Relaxed structures: Al3V2As3

In Al3V2As3, the spins of the V atoms were started parallel, alternating in sign from one plane of V to the next, or absent. Indices refer to the conventional cell of the ordered crystal (R32). The atoms, the lattice and the sizes of the moments relaxed in each state.

Al3V2As3 (R32), spins ferromagnetic, relaxed in PBEsol (VASP):
{"group": "R32", "cell": {"a": 6.843, "c": 9.058}, "sites": [["Al", "9d", 0, 0.2401, 0], ["As", "9e", 0, 0.7357, 0.5], ["V", "6c", 0, 0, 0.2727]]}

Al3V2As3 (started in R32), spins alternating (10-10) planes, relaxed in PBEsol (VASP):
{"group": "P2", "cell": {"a": 4.942, "b": 7.113, "c": 6.985, "beta": 98.74}, "sites": [["Al", "1a", 0, 0.7887, 0], ["Al", "1b", 0, 0.2889, 0.5], ["Al", "2e", 0.266, 0.6242, 0.629], ["Al", "2e", 0.2661, 0.1242, 0.129], ["As", "1c", 0.5, 0.7517, 0], ["As", "1d", 0.5, 0.2516, 0.5], ["As", "2e", 0.2377, 0.8531, 0.3587], ["As", "2e", 0.2378, 0.353, 0.8587], ["V", "2e", 0.245, 0.0025, 0.7023], ["V", "2e", 0.2451, 0.5027, 0.2023]]}

Al3V2As3 (R32), spins alternating (10-11) planes, relaxed in PBEsol (VASP):
{"group": "R32", "cell": {"a": 6.803, "c": 9.119}, "sites": [["Al", "9d", 0, 0.2402, 0], ["As", "9e", 0, 0.731, 0.5], ["V", "6c", 0, 0, 0.2814]]}

Al3V2As3 (R32), no spin, relaxed in PBEsol (VASP):
{"group": "R32", "cell": {"a": 6.803, "c": 9.118}, "sites": [["Al", "9d", 0, 0.2402, 0], ["As", "9e", 0, 0.731, 0.5], ["V", "6c", 0, 0, 0.2814]]}
